Relaxed structures: Ti2TaIr

Films of Ti2TaIr with (110) faces were cut to different thicknesses. Each has the bulk's composition, and bare surfaces. The in-plane lattice was held at the bulk's, and all atoms relaxed.

The (110) surface of Ti2TaIr (P4/mmm), 4.4 Å film, relaxed in r2SCAN (VASP):
8
Lattice="6.6934 0 0 0 4.3821 0 0 0 15.1813" pbc="T T F"
Ti 1.892 2.191 6.412
Ti 4.802 2.191 6.412
Ir 3.347 0 6.671
Ta 0 0 6.8
Ta 0 2.191 8.382
Ir 3.347 2.191 8.51
Ti 1.892 0 8.769
Ti 4.802 0 8.769

The (110) surface of Ti2TaIr (P4/mmm), 4.4 Å film, relaxed in PBEsol (VASP):
8
Lattice="6.5649 0 0 0 4.3608 0 0 0 15.1813" pbc="T T F"
Ti 1.83 2.18 6.412
Ti 4.735 2.18 6.412
Ir 3.282 0 6.683
Ta 0 0 6.795
Ta 0 2.18 8.387
Ir 3.282 2.18 8.499
Ti 1.83 0 8.769
Ti 4.735 0 8.769

The (110) surface of Ti2TaIr (P4/mmm), 6.5 Å film, relaxed in r2SCAN (VASP):
12
Lattice="6.6934 0 0 0 4.3821 0 0 0 17.3626" pbc="T T F"
Ti 1.868 2.191 6.441
Ti 4.826 2.191 6.441
Ir 3.347 0 6.63
Ta 0 0 6.771
Ti 1.871 0 8.681
Ti 4.823 0 8.681
Ta 0 2.191 8.681
Ir 3.347 2.191 8.681
Ta 0 0 10.592
Ir 3.347 0 10.733
Ti 1.868 2.191 10.921
Ti 4.826 2.191 10.921

The (110) surface of Ti2TaIr (P4/mmm), 6.5 Å film, relaxed in PBEsol (VASP):
12
Lattice="6.5649 0 0 0 4.3608 0 0 0 17.3626" pbc="T T F"
Ti 1.817 2.18 6.456
Ti 4.748 2.18 6.456
Ta 0 0 6.641
Ir 3.282 0 6.669
Ti 1.736 0 8.681
Ti 4.829 0 8.681
Ta 0 2.18 8.681
Ir 3.282 2.18 8.681
Ta 0 0 10.721
Ir 3.282 0 10.694
Ti 1.817 2.18 10.907
Ti 4.748 2.18 10.907

The (110) surface of Ti2TaIr (P4/mmm), 8.7 Å film, relaxed in r2SCAN (VASP):
16
Lattice="6.6934 0 0 0 4.3821 0 0 0 19.5439" pbc="T T F"
Ti 1.883 2.191 6.415
Ti 4.81 2.191 6.415
Ta 0 0 6.699
Ir 3.347 0 6.667
Ta 0 2.191 8.571
Ti 1.786 0 8.693
Ti 4.908 0 8.693
Ir 3.347 2.191 8.65
Ir 3.347 0 10.894
Ti 1.786 2.191 10.851
Ti 4.908 2.191 10.851
Ta 0 0 10.973
Ta 0 2.191 12.844
Ir 3.347 2.191 12.877
Ti 1.883 0 13.129
Ti 4.81 0 13.129

The (110) surface of Ti2TaIr (P4/mmm), 8.7 Å film, relaxed in PBEsol (VASP):
16
Lattice="6.5649 0 0 0 4.3608 0 0 0 19.5439" pbc="T T F"
Ti 1.825 2.18 6.432
Ti 4.739 2.18 6.432
Ta 0 0 6.695
Ir 3.282 0 6.688
Ta 0 2.18 8.573
Ti 1.738 0 8.702
Ti 4.827 0 8.702
Ir 3.282 2.18 8.655
Ti 1.738 2.18 10.842
Ti 4.827 2.18 10.842
Ir 3.282 0 10.889
Ta 0 0 10.971
Ta 0 2.18 12.849
Ir 3.282 2.18 12.856
Ti 1.825 0 13.112
Ti 4.739 0 13.112
